Trigonal CsLiTeCl6 from first principles

The starting structure is a calculated one from the Alexandria database (agm005099079).

How was it computed?
r2SCAN: meta-GGA DFT (our DFT code), gave the structure
HSE06: hybrid DFT (VASP), at the r2SCAN geometry
PBEsol: plane-wave DFT (VASP), relaxed for itself

Computing times, on virtual CPUs of a shared AMD EPYC server
Method | k-points | One run
r2SCAN (our DFT code) | 4×4×3 | 35 s on 1 CPU
PBEsol (VASP) | 4×4×3 | not given
r2SCAN+D4 (our DFT code) | 4×4×3 | 21 s on 1 CPU
revPBE0 (our DFT code) | 2×2×2 | 30 s on 1 CPU
HSE06 (VASP) | 2×2×2 | not given
One run is the wall time to compute the 9-atom cell from scratch, at fixed geometry with those k-points, plus any analysis of its bands, orbitals and charges, which differs between methods.

Spin-orbit coupling is left out of the properties listed below, though the crystal holds Te.

Where are the atoms?
The crystal is trigonal, P312 (No. 149), with a = 6.654 Å, c = 7.885 Å. Its sites are Li 1d (1/3, 2/3, 1/2); Cl 6l (0.6330, 0.0025, 0.314); Te 1f (2/3, 1/3, 1/2); Cs 1a (0, 0, 0). Cs has 6 Cl at 3.48 Å; Li has 6 Cl at 2.58 Å; Te has 6 Cl at 2.56 Å.

What does the calculation predict?
Property | Method and value
Band gap (eV) | r2SCAN gives 3.38, HSE06 gives 3.92, PBEsol gives 3.09
Formation energy (eV/atom) | r2SCAN gives −1.396, PBEsol gives −1.273
Volume per atom (Å³) | r2SCAN gives 33.60, PBEsol gives 32.48
Mean static permittivity | r2SCAN gives 8.9, PBEsol gives 8.4
Bulk modulus (GPa) | PBEsol gives 13
Harmonic-mean electron mass (m_e) | r2SCAN gives 2.056, PBEsol gives 1.707

In r2SCAN the gap is nearly direct; the valence edge is mainly Cl p; the conduction edge is mainly Te p and Cl p. LDA in the program GPAW disagrees on the volume per atom, giving 30.07 Å³. TASK in the program GPAW has no result, as it didn't converge within the allowed steps.

What is known of its stability?
At 0 K, r2SCAN finds no imaginary vibration at the zone centre.